Relaxed structures: CoAs

In CoAs, one As atom in 16 was replaced by Ga or Sn. All runs used one cell of 32 atoms, in which the atoms and the lattice relaxed.

Ga substituting for As in CoAs (Pnma), 1 in 16, spin-polarized, relaxed in PBE:
32
Lattice="-5.2682 0 -5.8445 5.2603 0 -5.8374 5.2642 -6.9786 0.0035" pbc="T T T"
Co -0.012 -0.872 -10.505
Co 2.636 -4.362 -9.932
As 6.327 -6.104 -9.277
As 1.005 -2.651 -9.254
As 4.201 -4.362 -8.239
As -1.058 -0.875 -8.248
Co 2.635 -6.104 -7.602
Co 7.877 -6.146 -7.579
Co 2.635 -2.619 -7.602
Co 5.257 -6.109 -7.003
Co 0.03 -2.55 -6.98
Co 5.257 -2.615 -7.003
As 1.54 -4.362 -6.383
As 6.864 -4.362 -6.388
As -3.678 -0.875 -6.34
As 1.587 -0.87 -6.337
As 3.687 -6.097 -5.305
As 8.952 -6.102 -5.333
As -1.577 -2.621 -5.341
As 3.687 -2.627 -5.305
Co -0.017 -4.362 -4.676
Co 5.285 -4.362 -4.736
Co -0.008 -0.873 -4.664
Co 2.588 -4.362 -4.142
Co -2.643 -0.892 -4.08
Co 2.622 -0.853 -4.077
As 6.273 -6.072 -3.41
As 1.066 -2.62 -3.439
Ga 4.224 -4.362 -2.391
As -1.054 -0.87 -2.407
Co 2.617 -2.578 -1.742
Co 5.298 -6.173 -1.135

Sn substituting for As in CoAs (Pnma), 1 in 16, spin-polarized, relaxed in PBE:
32
Lattice="-5.2845 0 -5.8855 5.2833 0 -5.8844 5.2839 -7.0284 0.0005" pbc="T T T"
Co -0.007 -0.885 -10.574
Co 2.661 -4.393 -10.024
As 1.064 -2.645 -9.353
As 6.353 -6.149 -9.348
As 4.212 -4.393 -8.303
As -1.055 -0.867 -8.309
Co 2.648 -6.15 -7.662
Co 2.648 -2.636 -7.662
Co 7.879 -6.249 -7.614
Co 5.276 -6.141 -7.067
Co 5.276 -2.644 -7.067
Co 0.037 -2.52 -7.003
As 1.538 -4.393 -6.443
As 6.889 -4.393 -6.446
As -3.688 -0.87 -6.36
As 1.596 -0.887 -6.359
As 8.999 -6.16 -5.356
As 3.706 -6.144 -5.37
As -1.569 -2.625 -5.357
As 3.706 -2.641 -5.37
Co 5.32 -4.393 -4.787
Co -0.015 -4.393 -4.699
Co -0.007 -0.872 -4.689
Co 2.563 -4.393 -4.264
Co -2.647 -0.88 -4.108
Co 2.637 -0.878 -4.107
As 6.348 -6.141 -3.468
As 1.07 -2.637 -3.464
Sn 4.223 -4.393 -2.406
As -1.055 -0.89 -2.424
Co 2.596 -2.536 -1.729
Co 5.322 -6.266 -1.118
